Lu2In2SeS5 (Cm)

This crystal was derived from YInSe3 (P3m1) by replacing 83.3% of the Se by S in an ordered pattern, then replacing Y by Lu.

Method
HSE06+D3: hybrid DFT (VASP), gave the structure
r2SCAN+D3(BJ): meta-GGA DFT (VASP), relaxed for itself
PET-OMat-S+D3(BJ): machine-learned potential, relaxed for itself

Computing times, on virtual CPUs of a shared Intel Xeon server
Method | k-points | One run
HSE06+D3 (VASP) | 3×2×3 | 20 min on 16 CPUs
r2SCAN+D3(BJ) (VASP) | 6×4×6 | 2.7 min on 16 CPUs
mBJ (VASP) | 6×4×6 | 5.4 min on 4 CPUs
B1WC (VASP) | 3×2×3 | 3.8 min on 16 CPUs
PET-OMat-S+D3(BJ) | n/a | under 1 s on 1 CPU
One run is the wall time to compute the 10-atom cell from scratch, at fixed geometry with those k-points, plus any analysis of its bands, orbitals and charges, which differs between methods. Semilocal runs correct the energies, forces and stresses of HSE06+D3 (VASP) for a coarse k-mesh, and a single run's time leaves them out.

The formation energy's elemental references include the S8 molecule. HSE06+D3 (VASP): In tests on layered crystals, this functional mostly had a layer's own lattice within 1%, but put the layers 2 to 3% too far apart. The HSE06+D3 k-mesh is coarse, which can put its gap about 0.1 eV off.

Structure
The crystal is monoclinic (Cm). Its primitive cell in POSCAR format:
Lu2In2SeS5
1.0
-1.9839 3.4362 0
-5.9526 -3.4367 -0.0029
1.9877 3.4384 9.3126
S Se Lu In
5 1 2 2
Direct
0.7324 0.2661 0.5352
0.2314 0.7711 0.5373
0.416 0.9165 0.168
0.9137 0.4202 0.1725
0.567 0.0999 0.8661
0.0762 0.5892 0.8475
0 0.0035 0.0001
0.4986 0.4973 0.0027
0.287 0.0469 0.426
0.7843 0.5494 0.4315

Stability
At 0 K, PET-OMat-S+D3(BJ) finds no imaginary vibration in a supercell of 80 atoms.

Properties
Band gap (eV): HSE06+D3 gives 1.63, r2SCAN+D3(BJ) gives 1.12
Formation energy (eV/atom): r2SCAN+D3(BJ) gives −1.526, PET-OMat-S+D3(BJ) gives −1.347
Volume per atom (Å³): HSE06+D3 gives 25.39, r2SCAN+D3(BJ) gives 25.09, PET-OMat-S+D3(BJ) gives 24.71
Bulk modulus (GPa): PET-OMat-S+D3(BJ) gives 39

In HSE06+D3 the gap is direct; the valence edge is mainly Se p and S p; the conduction edge is mainly In s, S s and S p. LDA in the program GPAW disagrees on the band gap, giving 0.46 eV. Local-orbital optB88-vdW in the program SIESTA disagrees on the band gap, giving 0.66 eV.